Relaxed structures: ZnTiO3

The amount of Mg in ZnTiO3 was varied, by putting it in place of one Ti atom in cells of 40 and 20 atoms. In each cell the atoms and the lattice relaxed.

Mg substituting for Ti in ZnTiO3 (R3c), 12.5% Mg, spin-polarized, relaxed in r2SCAN:
{"group": "R3", "cell": {"a": 10.154, "c": 13.809}, "sites": [["Mg", "3a", 0, 0, 0.215], ["O", "9b", 0.0033, 0.8216, 0.9503], ["O", "9b", 0.0047, 0.3198, 0.9489], ["O", "9b", 0.0054, 0.1868, 0.4504], ["O", "9b", 0.0082, 0.6892, 0.4516], ["O", "9b", 0.015, 0.1633, 0.1114], ["O", "9b", 0.0182, 0.8561, 0.6175], ["O", "9b", 0.1714, 0.0172, 0.7835], ["O", "9b", 0.1731, 0.6942, 0.9502], ["Ti", "3a", 0, 0, 0.7227], ["Ti", "9b", 0.166, 0.3342, 0.5542], ["Ti", "9b", 0.1672, 0.8267, 0.0527], ["Zn", "3a", 0, 0, 0.0126], ["Zn", "3a", 0, 0, 0.5045], ["Zn", "9b", 0.0006, 0.502, 0.9991], ["Zn", "9b", 0.1694, 0.8302, 0.8377]]}

Mg substituting for Ti in ZnTiO3 (R3c), 12.5% Mg, spin-polarized, relaxed in PBEsol:
{"group": "R3", "cell": {"a": 10.133, "c": 13.785}, "sites": [["Mg", "3a", 0, 0, 0.2148], ["O", "9b", 0.0029, 0.8208, 0.9505], ["O", "9b", 0.005, 0.3197, 0.9492], ["O", "9b", 0.0054, 0.187, 0.4509], ["O", "9b", 0.0087, 0.6897, 0.4518], ["O", "9b", 0.0155, 0.164, 0.1113], ["O", "9b", 0.0184, 0.8566, 0.6178], ["O", "9b", 0.1715, 0.0175, 0.7837], ["O", "9b", 0.1729, 0.6942, 0.9501], ["Ti", "3a", 0, 0, 0.7222], ["Ti", "9b", 0.1664, 0.3345, 0.5539], ["Ti", "9b", 0.1673, 0.8267, 0.0525], ["Zn", "3a", 0, 0, 0.012], ["Zn", "3a", 0, 0, 0.5044], ["Zn", "9b", 0.0007, 0.5021, 0.9987], ["Zn", "9b", 0.1694, 0.8302, 0.8374]]}

Mg substituting for Ti in ZnTiO3 (R3c), 25% Mg, spin-polarized, relaxed in r2SCAN:
20
Lattice="-2.5346 -4.39 0 2.5346 -4.39 0 -2.5346 -1.4633 9.253" pbc="T T T"
O -0.766 -7.113 0.684
O 1.474 -5.887 0.684
O -0.708 -4.56 0.684
Mg 0 -2.927 1.688
Zn 0 -5.853 2.164
O -1.804 -5.877 3.048
O 0.881 -4.279 3.048
O -1.612 -3.014 3.048
Ti -2.535 -4.39 3.858
Zn 0 -2.927 4.543
O -0.676 -7.367 5.345
O -3.421 -5.682 5.345
O -0.973 -4.511 5.345
Ti 0 -5.853 6.17
Zn -2.535 -4.39 6.875
O -1.857 -8.851 7.649
O -1.545 -5.963 7.649
O -1.667 -2.746 7.649
Ti -2.535 -7.317 8.493
Zn 0 -5.853 9.182

Mg substituting for Ti in ZnTiO3 (R3c), 25% Mg, spin-polarized, relaxed in PBEsol:
20
Lattice="-2.5292 -4.3806 0 2.5292 -4.3806 0 -2.5292 -1.4602 9.245" pbc="T T T"
O -0.752 -7.111 0.672
O 1.476 -5.857 0.672
O -0.724 -4.554 0.672
Mg 0 -2.92 1.664
Zn 0 -5.841 2.178
O -1.808 -5.869 3.055
O 0.88 -4.261 3.055
O -1.601 -3.012 3.055
Ti -2.529 -4.381 3.862
Zn 0 -2.92 4.523
O -0.675 -7.353 5.344
O -3.411 -5.669 5.344
O -0.972 -4.501 5.344
Ti 0 -5.841 6.175
Zn -2.529 -4.381 6.872
O -1.857 -8.833 7.636
O -1.538 -5.953 7.636
O -1.663 -2.737 7.636
Ti -2.529 -7.301 8.525
Zn 0 -5.841 9.153
